Relaxed structures: MgZn3S2Se2

In MgZn3S2Se2, every Mg atom was replaced by Be, Ca or Cd. Each began in the structure of MgZn3S2Se2, and the atoms and the lattice relaxed within its symmetry.

MgZn3S2Se2 (Amm2), relaxed in LDA (GPAW):
{"group": "Amm2", "cell": {"a": 3.872, "b": 7.81, "c": 10.992}, "sites": [["Mg", "2a", 0, 0, 0.5098], ["S", "4d", 0, 0.2404, 0.1281], ["Se", "2b", 0.5, 0, 0.369], ["Se", "2b", 0.5, 0, 0.8727], ["Zn", "2a", 0, 0, 0.005], ["Zn", "4e", 0.5, 0.2483, 0.2437]]}

MgZn3S2Se2 (Amm2), relaxed in OFR2 (VASP):
{"group": "Amm2", "cell": {"a": 3.921, "b": 7.892, "c": 11.118}, "sites": [["Mg", "2a", 0, 0, 0.5095], ["S", "4d", 0, 0.2418, 0.1275], ["Se", "2b", 0.5, 0, 0.3705], ["Se", "2b", 0.5, 0, 0.8727], ["Zn", "2a", 0, 0, 0.0047], ["Zn", "4e", 0.5, 0.2477, 0.2438]]}

MgZn3S2Se2 (Amm2), relaxed in r2SCAN+rVV10 (our DFT code):
{"group": "Amm2", "cell": {"a": 3.93, "b": 7.911, "c": 11.144}, "sites": [["Mg", "2a", 0, 0, 0.5088], ["S", "4d", 0, 0.2421, 0.1276], ["Se", "2b", 0.5, 0, 0.3698], ["Se", "2b", 0.5, 0, 0.8732], ["Zn", "2a", 0, 0, 0.0054], ["Zn", "4e", 0.5, 0.2483, 0.2439]]}

MgZn3S2Se2 (Amm2), relaxed in HSE06 (VASP):
{"group": "Amm2", "cell": {"a": 3.965, "b": 7.97, "c": 11.239}, "sites": [["Mg", "2a", 0, 0, 0.5083], ["S", "4d", 0, 0.2434, 0.1272], ["Se", "2b", 0.5, 0, 0.3705], ["Se", "2b", 0.5, 0, 0.8735], ["Zn", "2a", 0, 0, 0.0054], ["Zn", "4e", 0.5, 0.2483, 0.244]]}

BeZn3S2Se2 (Amm2), relaxed in LDA (GPAW):
{"group": "Amm2", "cell": {"a": 3.76, "b": 7.488, "c": 10.629}, "sites": [["Be", "2a", 0, 0, 0.5063], ["S", "4d", 0, 0.2359, 0.6186], ["Se", "2b", 0.5, 0, 0.3866], ["Se", "2b", 0.5, 0, 0.8758], ["Zn", "2a", 0, 0, 0.0085], ["Zn", "4e", 0.5, 0.2484, 0.2427]]}

BeZn3S2Se2 (Amm2), relaxed in r2SCAN+rVV10 (our DFT code):
{"group": "Amm2", "cell": {"a": 3.812, "b": 7.594, "c": 10.78}, "sites": [["Be", "2a", 0, 0, 0.5065], ["S", "4d", 0, 0.2351, 0.6183], ["Se", "2b", 0.5, 0, 0.3867], ["Se", "2b", 0.5, 0, 0.876], ["Zn", "2a", 0, 0, 0.0084], ["Zn", "4e", 0.5, 0.2486, 0.243]]}

BeZn3S2Se2 (Amm2), relaxed in HSE06 (VASP):
{"group": "Amm2", "cell": {"a": 3.839, "b": 7.647, "c": 10.872}, "sites": [["Be", "2a", 0, 0, 0.5067], ["S", "4d", 0, 0.2339, 0.6177], ["Se", "2b", 0.5, 0, 0.3878], ["Se", "2b", 0.5, 0, 0.8761], ["Zn", "2a", 0, 0, 0.0079], ["Zn", "4e", 0.5, 0.2488, 0.2431]]}

CaZn3S2Se2 (Amm2), unstable to distortion according to a learned potential, relaxed in PBEsol (our DFT code):
{"group": "Amm2", "cell": {"a": 3.929, "b": 8.956, "c": 10.075}, "sites": [["Ca", "2a", 0, 0, 0.5916], ["S", "4d", 0, 0.2032, 0.1158], ["Se", "2b", 0.5, 0, 0.3965], ["Se", "2b", 0.5, 0, 0.8253], ["Zn", "2a", 0, 0, 0.9761], ["Zn", "4e", 0.5, 0.1989, 0.2395]]}

CaZn3S2Se2 (Amm2), unstable to distortion according to a learned potential, relaxed in LDA (GPAW):
{"group": "Amm2", "cell": {"a": 3.876, "b": 8.847, "c": 9.942}, "sites": [["Ca", "2a", 0, 0, 0.5926], ["S", "4d", 0, 0.2029, 0.1154], ["Se", "2b", 0.5, 0, 0.3963], ["Se", "2b", 0.5, 0, 0.8257], ["Zn", "2a", 0, 0, 0.976], ["Zn", "4e", 0.5, 0.1998, 0.2393]]}

CaZn3S2Se2 (Amm2), unstable to distortion according to a learned potential, relaxed in r2SCAN+rVV10 (our DFT code):
{"group": "Amm2", "cell": {"a": 3.942, "b": 9.017, "c": 10.072}, "sites": [["Ca", "2a", 0, 0, 0.5928], ["S", "4d", 0, 0.203, 0.1155], ["Se", "2b", 0.5, 0, 0.3965], ["Se", "2b", 0.5, 0, 0.8252], ["Zn", "2a", 0, 0, 0.976], ["Zn", "4e", 0.5, 0.1971, 0.2393]]}

CaZn3S2Se2 (Amm2), unstable to distortion according to a learned potential, relaxed in HSE06 (VASP):
{"group": "Amm2", "cell": {"a": 3.978, "b": 9.08, "c": 10.209}, "sites": [["Ca", "2a", 0, 0, 0.5903], ["S", "4d", 0, 0.203, 0.1168], ["Se", "2b", 0.5, 0, 0.3963], ["Se", "2b", 0.5, 0, 0.825], ["Zn", "2a", 0, 0, 0.9759], ["Zn", "4e", 0.5, 0.1966, 0.2394]]}

CdZn3S2Se2 (Amm2), relaxed in LDA (GPAW):
{"group": "Amm2", "cell": {"a": 3.892, "b": 7.86, "c": 11.091}, "sites": [["Cd", "2a", 0, 0, 0.51], ["S", "4d", 0, 0.2365, 0.1305], ["Se", "2b", 0.5, 0, 0.3632], ["Se", "2b", 0.5, 0, 0.8733], ["Zn", "2a", 0, 0, 0.0052], ["Zn", "4e", 0.5, 0.2493, 0.7436]]}

CdZn3S2Se2 (Amm2), relaxed in OFR2 (VASP):
{"group": "Amm2", "cell": {"a": 3.944, "b": 7.967, "c": 11.249}, "sites": [["Cd", "2a", 0, 0, 0.5099], ["S", "4d", 0, 0.236, 0.1306], ["Se", "2b", 0.5, 0, 0.3629], ["Se", "2b", 0.5, 0, 0.8732], ["Zn", "2a", 0, 0, 0.0049], ["Zn", "4e", 0.5, 0.2493, 0.7438]]}

CdZn3S2Se2 (Amm2), relaxed in r2SCAN+rVV10 (our DFT code):
{"group": "Amm2", "cell": {"a": 3.951, "b": 7.988, "c": 11.264}, "sites": [["Cd", "2a", 0, 0, 0.5103], ["S", "4d", 0, 0.236, 0.1304], ["Se", "2b", 0.5, 0, 0.3634], ["Se", "2b", 0.5, 0, 0.8729], ["Zn", "2a", 0, 0, 0.0048], ["Zn", "4e", 0.5, 0.25, 0.2439]]}

CdZn3S2Se2 (Amm2), relaxed in HSE06 (VASP):
{"group": "Amm2", "cell": {"a": 3.99, "b": 8.048, "c": 11.365}, "sites": [["Cd", "2a", 0, 0, 0.509], ["S", "4d", 0, 0.2374, 0.1303], ["Se", "2b", 0.5, 0, 0.3637], ["Se", "2b", 0.5, 0, 0.8735], ["Zn", "2a", 0, 0, 0.0051], ["Zn", "4e", 0.5, 0.2499, 0.744]]}

CdZn3S2Se2 (Amm2), held on the lattice of MgZn3S2Se2, relaxed in LDA (GPAW):
{"group": "Amm2", "cell": {"a": 3.872, "b": 7.811, "c": 10.993}, "sites": [["Cd", "2a", 0, 0, 0.5105], ["S", "4d", 0, 0.236, 0.1306], ["Se", "2b", 0.5, 0, 0.3633], ["Se", "2b", 0.5, 0, 0.8732], ["Zn", "2a", 0, 0, 0.0049], ["Zn", "4e", 0.5, 0.2491, 0.7435]]}

CdZn3S2Se2 (Amm2), held on the lattice of MgZn3S2Se2, relaxed in r2SCAN+rVV10 (our DFT code):
{"group": "Amm2", "cell": {"a": 3.93, "b": 7.911, "c": 11.144}, "sites": [["Cd", "2a", 0, 0, 0.5106], ["S", "4d", 0, 0.2355, 0.1307], ["Se", "2b", 0.5, 0, 0.3637], ["Se", "2b", 0.5, 0, 0.8729], ["Zn", "2a", 0, 0, 0.0043], ["Zn", "4e", 0.5, 0.2498, 0.7435]]}

CdZn3S2Se2 (Amm2), held on the lattice of MgZn3S2Se2, relaxed in HSE06 (VASP):
{"group": "Amm2", "cell": {"a": 3.965, "b": 7.971, "c": 11.239}, "sites": [["Cd", "2a", 0, 0, 0.5093], ["S", "4d", 0, 0.2369, 0.1305], ["Se", "2b", 0.5, 0, 0.3638], ["Se", "2b", 0.5, 0, 0.8735], ["Zn", "2a", 0, 0, 0.0048], ["Zn", "4e", 0.5, 0.2495, 0.7437]]}
